Relaxed structures: Mn3GaN

Biaxial strain was applied to Mn3GaN in the (001) plane. Positive strain is tensile. The atoms and the rest of the lattice relaxed, so that the only stress is the imposed one.

Mn3GaN (Pm-3m), +0.5% biaxial strain in the (001) plane, spin-polarized, relaxed in PBE (VASP):
{"group": "P4/mmm", "cell": {"a": 3.791, "c": 3.763}, "sites": [["Ga", "1a", 0, 0, 0], ["Mn", "1c", 0.5, 0.5, 0], ["Mn", "2e", 0, 0.5, 0.5], ["N", "1d", 0.5, 0.5, 0.5]]}

Mn3GaN (Pm-3m), +1% biaxial strain in the (001) plane, spin-polarized, relaxed in PBE (VASP):
{"group": "P4/mmm", "cell": {"a": 3.81, "c": 3.753}, "sites": [["Ga", "1a", 0, 0, 0], ["Mn", "1c", 0.5, 0.5, 0], ["Mn", "2e", 0, 0.5, 0.5], ["N", "1d", 0.5, 0.5, 0.5]]}

Mn3GaN (Pm-3m), +1.5% biaxial strain in the (001) plane, spin-polarized, relaxed in PBE (VASP):
{"group": "P4/mmm", "cell": {"a": 3.829, "c": 3.744}, "sites": [["Ga", "1a", 0, 0, 0], ["Mn", "1c", 0.5, 0.5, 0], ["Mn", "2e", 0, 0.5, 0.5], ["N", "1d", 0.5, 0.5, 0.5]]}

Mn3GaN (Pm-3m), +1.5% biaxial strain in the (001) plane, other dimensions held, spin-polarized, relaxed in PBE (VASP):
{"group": "P4/mmm", "cell": {"a": 3.829, "c": 3.773}, "sites": [["Ga", "1a", 0, 0, 0], ["Mn", "1c", 0.5, 0.5, 0], ["Mn", "2e", 0, 0.5, 0.5], ["N", "1d", 0.5, 0.5, 0.5]]}
